Relaxed structures: Cr3AgN

In Cr3AgN, every Ag atom was replaced by Na, Cu or Zn. Each began in the structure of Cr3AgN, and the atoms and the lattice relaxed within its symmetry.

Cr3AgN (P-4m2), spin-polarized, relaxed in PBE (our DFT code):
{"group": "P-4m2", "cell": {"a": 3.958, "c": 4.022}, "sites": [["Ag", "1a", 0, 0, 0], ["Cr", "1b", 0.5, 0.5, 0], ["Cr", "2g", 0, 0.5, 0.5297], ["N", "1c", 0.5, 0.5, 0.5]]}

Cr3AgN (P-4m2), spin-polarized, relaxed in r2SCAN (our DFT code):
{"group": "P-4m2", "cell": {"a": 4.024, "c": 4.069}, "sites": [["Ag", "1a", 0, 0, 0], ["Cr", "1b", 0.5, 0.5, 0], ["Cr", "2g", 0, 0.5, 0.5292], ["N", "1c", 0.5, 0.5, 0.5]]}

Cr3NaN (P-4m2), spin-polarized, unstable to distortion according to a learned potential, relaxed in PBE (our DFT code):
{"group": "P-4m2", "cell": {"a": 4.059, "c": 4.095}, "sites": [["Cr", "1b", 0.5, 0.5, 0], ["Cr", "2g", 0, 0.5, 0.5355], ["N", "1c", 0.5, 0.5, 0.5], ["Na", "1a", 0, 0, 0]]}

Cr3NaN (P-4m2), spin-polarized, unstable to distortion according to a learned potential, relaxed in r2SCAN (our DFT code):
{"group": "P-4m2", "cell": {"a": 4.141, "c": 4.172}, "sites": [["Cr", "1b", 0.5, 0.5, 0], ["Cr", "2g", 0, 0.5, 0.5333], ["N", "1c", 0.5, 0.5, 0.5], ["Na", "1a", 0, 0, 0]]}

Cr3ZnN (Pm-3m), relaxed in PBE (our DFT code) (doubtful: a missing or small moment may come from starting with too little spin, or none):
{"group": "Pm-3m", "cell": {"a": 3.813}, "sites": [["Cr", "3c", 0, 0.5, 0.5], ["N", "1b", 0.5, 0.5, 0.5], ["Zn", "1a", 0, 0, 0]]}

Cr3ZnN (Pm-3m), relaxed in r2SCAN (our DFT code) (doubtful: a missing or small moment may come from starting with too little spin, or none):
{"group": "Pm-3m", "cell": {"a": 3.786}, "sites": [["Cr", "3c", 0, 0.5, 0.5], ["N", "1b", 0.5, 0.5, 0.5], ["Zn", "1a", 0, 0, 0]]}

Cr3CuN (P-4m2), held on the lattice of Cr3AgN, spin-polarized, relaxed in PBEsol (VASP):
{"group": "P-4m2", "cell": {"a": 3.874, "c": 7.87}, "sites": [["Cr", "1b", 0.5, 0.5, 0], ["Cr", "1c", 0.5, 0.5, 0.5], ["Cr", "2g", 0, 0.5, 0.231], ["Cr", "2g", 0, 0.5, 0.7313], ["Cu", "1a", 0, 0, 0], ["Cu", "1d", 0, 0, 0.5], ["N", "2f", 0.5, 0.5, 0.25]]}

Cr3CuN (P-4m2), held on the lattice of Cr3AgN, spin-polarized, relaxed in PBE (our DFT code):
{"group": "P-4m2", "cell": {"a": 3.958, "c": 8.044}, "sites": [["Cr", "1b", 0.5, 0.5, 0], ["Cr", "1c", 0.5, 0.5, 0.5], ["Cr", "2g", 0, 0.5, 0.2301], ["Cr", "2g", 0, 0.5, 0.7307], ["Cu", "1a", 0, 0, 0], ["Cu", "1d", 0, 0, 0.5], ["N", "2f", 0.5, 0.5, 0.25]]}

Cr3CuN (P-4m2), held on the lattice of Cr3AgN, spin-polarized, relaxed in r2SCAN (our DFT code):
{"group": "P-4m2", "cell": {"a": 4.024, "c": 8.136}, "sites": [["Cr", "1b", 0.5, 0.5, 0], ["Cr", "1c", 0.5, 0.5, 0.5], ["Cr", "2g", 0, 0.5, 0.2315], ["Cr", "2g", 0, 0.5, 0.7309], ["Cu", "1a", 0, 0, 0], ["Cu", "1d", 0, 0, 0.5], ["N", "2f", 0.5, 0.5, 0.25]]}
